Ti3MoSi2 (Cmmm)

The starting structure is that of TiSi (Cmmm), with 1/3 of the Si replaced by Mo in one ordered arrangement.

Structure relaxed by r2SCAN in our DFT code. Relaxed separately: PBEsol (our DFT code).

Computing times, on virtual CPUs of a shared AMD EPYC server
Method | k-points | One run
r2SCAN (our DFT code) | 10×10×11 | 62 s on 1 CPU
PBEsol (our DFT code) | 10×10×11 | 44 s on 1 CPU
SCAN (VASP) | 10×10×11 | not given
MS1 (VASP) | 10×10×11 | not given
HSE06 (our DFT code) | 8×8×9 | 68 s on 6 CPUs
One run is the wall time to compute the 6-atom cell from scratch, at fixed geometry with those k-points, plus any analysis of its bands, orbitals and charges, which differs between methods.

The plasma energy is the unscreened one, from the bands' slopes on the Fermi surface, which was sampled on a fine grid of its own, and not on the k-mesh. It is not the plasmon's energy, which is shifted by transitions between bands. Among metals that have been measured, Drude fits to optical data mostly come within 10% of such values for simple and noble metals. They are up to about 40% lower for transition metals and their compounds, and lower still for strongly correlated ones. The mean over directions is a root mean square. The resistivity is only the part that phonons cause in a perfect, ordered crystal, by the Boltzmann equation with harmonic phonons and no thermal expansion. In tests, half of 74 compounds measured 1.1 to 2 times r2SCAN's value, or 1.2 to 2.1 times PBEsol's, in part from their defects. A quarter measured more, carbides often several times as much, and a few about a third less than was computed. With a mean free path under about 3 nm a real metal's resistivity begins to saturate. That is left out, and may be why PBEsol puts titanium's and vanadium's about 25% high. Vanadium's is 60% high in r2SCAN, which makes its coupling too strong. The mean over directions is the inverse of the mean conductivity, and is near a polycrystal's value.

Property | Method and value
Formation energy (eV/atom) | r2SCAN gives −0.581, PBEsol gives −0.619
Volume per atom (Å³) | r2SCAN gives 14.90, PBEsol gives 14.58
Resistivity from phonons at 300 K (mean over directions), in μΩ cm | r2SCAN gives 55.9, PBEsol gives 53.1
Drude plasma energy (mean over directions), in eV | r2SCAN gives 3.54, PBEsol gives 3.58

It has no band gap in r2SCAN, and the states at the Fermi level are mainly Ti d. It has none in HSE06 either.

At 0 K, r2SCAN finds no imaginary vibration in a supercell of 216 atoms.

data_Ti3MoSi2
_symmetry_space_group_name_H-M 'Cmmm'
_symmetry_Int_Tables_number 65
_cell_length_a 4.132
_cell_length_b 12.414
_cell_length_c 3.486
_cell_angle_alpha 90
_cell_angle_beta 90
_cell_angle_gamma 90
loop_
_atom_site_label
_atom_site_fract_x
_atom_site_fract_y
_atom_site_fract_z
Si1 0 0.3457 0.5
Ti1 0 0.5 0
Ti2 0 0.1741 0
Mo1 0 0 0.5